Relaxed structures: PbCdSnS3

In PbCdSnS3, every Cd atom was replaced by Mg, Zn or Hg. Each began in the structure of PbCdSnS3, and the atoms and the lattice relaxed within its symmetry.

PbCdSnS3 (P3m1), relaxed in vdW-DF2 (VASP):
{"group": "P3m1", "cell": {"a": 4.221, "c": 10.319}, "sites": [["Cd", "1a", 0, 0, 0.3329], ["Pb", "1c", "2/3", "1/3", 0.6611], ["S", "1a", 0, 0, 0.8376], ["S", "1b", "1/3", "2/3", 0.4784], ["S", "1c", "2/3", "1/3", 0.1798], ["Sn", "1b", "1/3", "2/3", 0.0102]]}

PbMgSnS3 (P3m1), relaxed in vdW-DF2 (VASP):
{"group": "P3m1", "cell": {"a": 4.113, "c": 10.307}, "sites": [["Mg", "1a", 0, 0, 0.3311], ["Pb", "1c", "2/3", "1/3", 0.6553], ["S", "1a", 0, 0, 0.8388], ["S", "1b", "1/3", "2/3", 0.4667], ["S", "1c", "2/3", "1/3", 0.1953], ["Sn", "1b", "1/3", "2/3", 0.0127]]}

PbZnSnS3 (P3m1), unstable to distortion according to a learned potential, relaxed in PBEsol (our DFT code):
{"group": "P3m1", "cell": {"a": 3.904, "c": 9.887}, "sites": [["Pb", "1c", "2/3", "1/3", 0.6628], ["S", "1a", 0, 0, 0.8332], ["S", "1b", "1/3", "2/3", 0.4496], ["S", "1c", "2/3", "1/3", 0.1836], ["Sn", "1b", "1/3", "2/3", 0.0237], ["Zn", "1a", 0, 0, 0.3472]]}

PbZnSnS3 (P3m1), unstable to distortion according to a learned potential, relaxed in vdW-DF2 (VASP) (doubtful: it relaxed to a cell whose proportions differ from the given one's by over 8%):
{"group": "P3m1", "cell": {"a": 4.056, "c": 11.75}, "sites": [["Pb", "1c", "2/3", "1/3", 0.6797], ["S", "1a", 0, 0, 0.8092], ["S", "1b", "1/3", "2/3", 0.432], ["S", "1c", "2/3", "1/3", 0.1599], ["Sn", "1b", "1/3", "2/3", 0.0374], ["Zn", "1a", 0, 0, 0.3819]]}

PbHgSnS3 (P3m1), unstable to distortion according to a learned potential, relaxed in vdW-DF2 (VASP):
{"group": "P3m1", "cell": {"a": 4.269, "c": 10.301}, "sites": [["Hg", "1a", 0, 0, 0.329], ["Pb", "1c", "2/3", "1/3", 0.6598], ["S", "1a", 0, 0, 0.8415], ["S", "1b", "1/3", "2/3", 0.4893], ["S", "1c", "2/3", "1/3", 0.1728], ["Sn", "1b", "1/3", "2/3", 0.0077]]}

PbMgSnS3 (P3m1), held on the lattice of PbCdSnS3, relaxed in PBEsol (our DFT code):
{"group": "P3m1", "cell": {"a": 4.032, "c": 9.797}, "sites": [["Mg", "1a", 0, 0, 0.3314], ["Pb", "1c", "2/3", "1/3", 0.6581], ["S", "1a", 0, 0, 0.8401], ["S", "1b", "1/3", "2/3", 0.4691], ["S", "1c", "2/3", "1/3", 0.1891], ["Sn", "1b", "1/3", "2/3", 0.0122]]}

PbMgSnS3 (P3m1), held on the lattice of PbCdSnS3, relaxed in vdW-DF2 (VASP):
{"group": "P3m1", "cell": {"a": 4.221, "c": 10.326}, "sites": [["Mg", "1a", 0, 0, 0.3347], ["Pb", "1c", "2/3", "1/3", 0.658], ["S", "1a", 0, 0, 0.836], ["S", "1b", "1/3", "2/3", 0.4649], ["S", "1c", "2/3", "1/3", 0.1921], ["Sn", "1b", "1/3", "2/3", 0.0143]]}
